Relaxed structures: Pb6Se5Te

In Pb6Se5Te, every Pb atom was replaced by Ge or Sn. Each began in the structure of Pb6Se5Te, and the atoms and the lattice relaxed within its symmetry.

Pb6Se5Te (C2/m), relaxed in PBEsol (our DFT code):
{"group": "C2/m", "cell": {"a": 7.544, "b": 13.079, "c": 7.548, "beta": 109.55}, "sites": [["Pb", "4i", 0.2413, 0.5, 0.2551], ["Pb", "8j", 0.2427, 0.3281, 0.7446], ["Se", "2d", 0, 0.5, 0.5], ["Se", "4g", 0, 0.3317, 0], ["Se", "4h", 0, 0.1615, 0.5], ["Te", "2a", 0, 0, 0]]}

Pb6Se5Te (C2/m), relaxed in BLYP (SIESTA):
{"group": "C2/m", "cell": {"a": 7.864, "b": 13.631, "c": 7.864, "beta": 109.51}, "sites": [["Pb", "4i", 0.2437, 0.5, 0.2576], ["Pb", "8j", 0.2438, 0.3285, 0.7468], ["Se", "2d", 0, 0.5, 0.5], ["Se", "4g", 0, 0.3322, 0], ["Se", "4h", 0, 0.1635, 0.5], ["Te", "2a", 0, 0, 0]]}

Ge6Se5Te (C2/m), unstable to distortion according to a learned potential, relaxed in r2SCAN (our DFT code):
{"group": "C2/m", "cell": {"a": 6.949, "b": 12.101, "c": 6.964, "beta": 109.55}, "sites": [["Ge", "4i", 0.2495, 0.5, 0.2673], ["Ge", "8j", 0.245, 0.3284, 0.7508], ["Se", "2d", 0, 0.5, 0.5], ["Se", "4g", 0, 0.3294, 0], ["Se", "4h", 0, 0.1605, 0.5], ["Te", "2a", 0, 0, 0]]}

Ge6Se5Te (C2/m), unstable to distortion according to a learned potential, relaxed in PBEsol (our DFT code):
{"group": "C2/m", "cell": {"a": 6.88, "b": 11.935, "c": 6.883, "beta": 109.52}, "sites": [["Ge", "4i", 0.2435, 0.5, 0.2577], ["Ge", "8j", 0.2433, 0.3282, 0.7457], ["Se", "2d", 0, 0.5, 0.5], ["Se", "4g", 0, 0.3324, 0], ["Se", "4h", 0, 0.1619, 0.5], ["Te", "2a", 0, 0, 0]]}

Ge6Se5Te (C2/m), unstable to distortion according to a learned potential, relaxed in BLYP (SIESTA):
{"group": "C2/m", "cell": {"a": 7.228, "b": 12.65, "c": 7.274, "beta": 109.36}, "sites": [["Ge", "4i", 0.244, 0, 0.7195], ["Ge", "8j", 0.2467, 0.3287, 0.7578], ["Se", "2d", 0, 0.5, 0.5], ["Se", "4g", 0, 0.3248, 0], ["Se", "4h", 0, 0.1588, 0.5], ["Te", "2a", 0, 0, 0]]}

Sn6Se5Te (C2/m), relaxed in PBEsol (our DFT code):
{"group": "C2/m", "cell": {"a": 7.346, "b": 12.761, "c": 7.357, "beta": 109.64}, "sites": [["Se", "2d", 0, 0.5, 0.5], ["Se", "4g", 0, 0.3314, 0], ["Se", "4h", 0, 0.1605, 0.5], ["Sn", "4i", 0.2417, 0.5, 0.2564], ["Sn", "8j", 0.2426, 0.3279, 0.7446], ["Te", "2a", 0, 0, 0]]}

Sn6Se5Te (C2/m), relaxed in BLYP (SIESTA):
{"group": "C2/m", "cell": {"a": 7.71, "b": 13.389, "c": 7.721, "beta": 109.54}, "sites": [["Se", "2d", 0, 0.5, 0.5], ["Se", "4g", 0, 0.33, 0], ["Se", "4h", 0, 0.1616, 0.5], ["Sn", "4i", 0.2462, 0.5, 0.2628], ["Sn", "8j", 0.244, 0.3285, 0.7492], ["Te", "2a", 0, 0, 0]]}

Sn6Se5Te (C2/m), held on the lattice of Pb6Se5Te, relaxed in r2SCAN (our DFT code):
{"group": "C2/m", "cell": {"a": 7.638, "b": 13.246, "c": 7.643, "beta": 109.55}, "sites": [["Se", "2d", 0, 0.5, 0.5], ["Se", "4g", 0, 0.3202, 0], ["Se", "4h", 0, 0.1555, 0.5], ["Sn", "4i", 0.2438, 0, 0.7162], ["Sn", "8j", 0.2452, 0.3289, 0.7588], ["Te", "2a", 0, 0, 0]]}

Sn6Se5Te (C2/m), held on the lattice of Pb6Se5Te, relaxed in PBEsol (our DFT code):
{"group": "C2/m", "cell": {"a": 7.544, "b": 13.079, "c": 7.548, "beta": 109.55}, "sites": [["Se", "2d", 0, 0.5, 0.5], ["Se", "4g", 0, 0.3303, 0], ["Se", "4h", 0, 0.1609, 0.5], ["Sn", "4i", 0.2453, 0.5, 0.2622], ["Sn", "8j", 0.2435, 0.3279, 0.7478], ["Te", "2a", 0, 0, 0]]}

Sn6Se5Te (C2/m), held on the lattice of Pb6Se5Te, relaxed in BLYP (SIESTA):
{"group": "C2/m", "cell": {"a": 7.863, "b": 13.63, "c": 7.865, "beta": 109.51}, "sites": [["Se", "2d", 0, 0.5, 0.5], ["Se", "4g", 0, 0.3228, 0], ["Se", "4h", 0, 0.158, 0.5], ["Sn", "4i", 0.2445, 0, 0.7191], ["Sn", "8j", 0.2456, 0.329, 0.758], ["Te", "2a", 0, 0, 0]]}
